Tetragonal In2GaAl2P5 from first principles

The starting structure is that of InP (F-43m), with 1/5 of the In replaced by Ga and 2/5 of the In replaced by Al in one ordered arrangement.

We optimised the atoms and lattice with plane-wave r2SCAN in our DFT code, keeping the symmetry. We then ran the hybrid HSE06 (VASP) on the result. For comparison we relaxed it with PBEsol (our DFT code).

Computing times, on virtual CPUs of a shared AMD EPYC server
Method | k-points | One run
r2SCAN (our DFT code) | 6×6×6 | 56 s on 1 CPU
PBEsol (our DFT code) | 6×6×6 | 31 s on 1 CPU
r2SCAN+D3(BJ) (our DFT code) | 6×6×6 | 30 s on 1 CPU
mTASK (VASP) | 6×6×6 | not given
HSE06 (VASP) | 4×4×4 | not given
DD-r2SCANH+SOC (our DFT code) | 4×4×4 | 2 min on 8 CPUs
One run is the wall time to compute the 10-atom cell from scratch, at fixed geometry with those k-points, plus any analysis of its bands, orbitals and charges, which differs between methods. One run of DD-r2SCANH+SOC (our DFT code) leaves out the run for its permittivity.

The formation energy's elemental references include orthorhombic P. For the thermal conductivity, force constants were fitted to randomly displaced supercells, with k-meshes of their own, for the phonons' Boltzmann equation with three-phonon, four-phonon and isotope scattering. The crystal is perfect, ordered and at its 0 K volume, and conduction and scattering by electrons are left out. With r2SCAN or PBEsol, half of about 90 measured crystals came within a fifth and nine in ten within a factor of 2, not counting the softest and most anharmonic, for which no value is given. A random alloy can conduct several times less than an ordered one, and tens of times less if its masses differ widely. A learned potential lacks long-range dipole forces, and is typically 10 to 25% from DFT.

Tetragonal, I-4m2 (No. 119), with a = 3.983 Å, c = 28.286 Å
Al 4e (0, 0, 0.2029)
P 4f (0, 1/2, 0.1567), 4f (1/2, 0, 0.0464), 2d (1/2, 0, 1/4)
Ga 2a (0, 0, 0)
In 4e (0, 0, 0.3985)

Method | Band gap (eV) | Formation energy (eV/atom) | Volume per atom (Å³) | Mean lattice thermal conductivity at 300 K (W/(m K))
r2SCAN | 1.84 | −0.534 | 22.44 | 32.8
HSE06 | 2.24 | n/a | n/a | n/a
PBEsol | 1.40 | −0.379 | 22.23 | 28.2

In r2SCAN the gap is direct; the valence edge is mainly P p; the conduction edge is mainly Al p and P s.

At 0 K, r2SCAN finds no imaginary vibration at the zone centre.